Relaxed structures: InGaP2

The Ga and In atoms of InGaP2 were arranged in different patterns on the sites that they share. All patterns used one cell of 16 atoms with 8 of these sites, and the atoms and the lattice relaxed.

InGaP2 (Pmc21), Pm order with 67% unlike pairs, relaxed in PBE (VASP):
{"group": "Pmc2_1", "cell": {"a": 4.029, "b": 7.021, "c": 6.65}, "sites": [["Ga", "2a", 0, 0.1618, 0.4981], ["In", "2b", 0.5, 0.3288, 0.996], ["P", "2a", 0, 0.1509, 0.1373], ["P", "2b", 0.5, 0.3202, 0.6087]]}

InGaP2 (Cm), relaxed in PBE (VASP):
{"group": "Cm", "cell": {"a": 13.304, "b": 8.086, "c": 9.655, "beta": 133.45}, "sites": [["Ga", "2a", 0.2561, 0, 0.0036], ["Ga", "2a", 0.3313, 0, 0.6666], ["Ga", "4b", 0.0838, 0.2475, 0.1646], ["In", "2a", 0.2493, 0.5, 0.0024], ["In", "2a", 0.3403, 0.5, 0.6704], ["In", "4b", 0.0002, 0.252, 0.4968], ["P", "2a", 0.0121, 0.5, 0.6677], ["P", "2a", 0.0379, 0, 0.6836], ["P", "2a", 0.4403, 0, 0.0028], ["P", "2a", 0.4472, 0.5, 0.0139], ["P", "4b", 0.1905, 0.2419, 0.4915], ["P", "4b", 0.2616, 0.2375, 0.1582]]}

InGaP2 (Pmn21), Pm order with 50% unlike pairs, relaxed in PBE (VASP):
{"group": "Pmn2_1", "cell": {"a": 4.033, "b": 7.037, "c": 6.629}, "sites": [["Ga", "2a", 0, 0.0784, 0.998], ["In", "2a", 0, 0.4108, 0.4974], ["P", "2a", 0, 0.0674, 0.6322], ["P", "2a", 0, 0.3984, 0.1123]]}
